Mg3TiIr4 (P4/mmm)

Mg3TiIr4 was modelled from Mg3TaIr4 (P4/mmm) by replacing Ta by Ti.

We optimised the atoms and lattice with plane-wave r2SCAN in our DFT code, keeping the symmetry. For comparison we relaxed it with PBEsol (our DFT code).

Computing times, on virtual CPUs of a shared AMD EPYC server
Method | k-points | One run
r2SCAN (our DFT code) | 9×9×6 | 56 s on 1 CPU
PBEsol (our DFT code) | 9×9×6 | 43 s on 1 CPU
LAK (VASP) | 9×9×6 | not given
HSE06 (our DFT code) | 7×7×5 | 56 s on 4 CPUs
RPA@r2SCAN (VASP) | n/a | not given
PBEsol+DMFT (w2dynamics) | 10×10×6 | not given
One run is the wall time to compute the 8-atom cell from scratch, at fixed geometry with those k-points, plus any analysis of its bands, orbitals and charges, which differs between methods. The RPA's time for a cell covers about twenty starts of its program, on the primitive cell and several k-meshes, which count as one run. DMFT's k-points and times are for primitive cells, which can have fewer atoms, and one run covers its bands and all the iterations of its loop.

The resistivity is only the part that phonons cause in a perfect, ordered crystal, by the Boltzmann equation with harmonic phonons and no thermal expansion. In tests, half of 74 compounds measured 1.1 to 2 times r2SCAN's value, or 1.2 to 2.1 times PBEsol's, in part from their defects. A quarter measured more, carbides often several times as much, and a few about a third less than was computed. Spin-orbit coupling is left out, and can matter with Ir: in tests with Ta, W, Re, Ir and Pt, leaving it out put the resistivity 4 to 36% low. The mean over directions is the inverse of the mean conductivity, and is near a polycrystal's value.

data_Mg3TiIr4
_symmetry_space_group_name_H-M 'P4/mmm'
_symmetry_Int_Tables_number 123
_cell_length_a 4.353
_cell_length_b 4.353
_cell_length_c 6.181
_cell_angle_alpha 90
_cell_angle_beta 90
_cell_angle_gamma 90
loop_
_atom_site_label
_atom_site_fract_x
_atom_site_fract_y
_atom_site_fract_z
Mg1 0 0 0
Mg2 0 0 0.5
Mg3 0.5 0.5 0
Ti1 0.5 0.5 0.5
Ir1 0 0.5 0.2553

Formation energy (eV/atom): r2SCAN gives −0.611, PBEsol gives −0.487
Volume per atom (Å³): r2SCAN gives 14.64, PBEsol gives 14.50
Resistivity from phonons at 300 K (mean over directions), in μΩ cm: r2SCAN gives 4.86, PBEsol gives 5.29
Bulk modulus (GPa): PBEsol gives 180

It has no band gap in r2SCAN. It has none in HSE06 either. Local-orbital rev-vdW-DF2 in the program CP2K has no result, as it failed a test of convergence. Dynamical mean-field theory (PBEsol+DMFT in w2dynamics; U = 3.7 eV and J = 0.57 eV on Ti d) describes the paramagnet at 600 K. Such results depend on U and J. The paramagnet is a Fermi liquid. It has a mass enhancement of 1.0 and no large unscreened d moment.

At 0 K, r2SCAN finds no imaginary vibration in a supercell of 144 atoms. The RPA's numerical error is about 5 meV per atom in a crystal with a clear gap and 15 in one without, or at times three times that, so it doesn't resolve smaller differences. In RPA@r2SCAN (VASP), at the r2SCAN geometry, this crystal's formation energy from the elements is −0.553 eV/atom.